Relaxed structures: Ti3Sn

In Ti3Sn, every Sn atom was replaced by Ga or Pb. Each began in the structure of Ti3Sn, and the atoms and the lattice relaxed within its symmetry.

Ti3Pb (P63/mmc), held on the lattice of Ti3Sn, relaxed in PBEsol (Quantum ESPRESSO):
{"group": "P6_3/mmc", "cell": {"a": 5.843, "c": 4.704}, "sites": [["Pb", "2c", "1/3", "2/3", 0.25], ["Ti", "6h", 0.1614, 0.3227, 0.75]]}
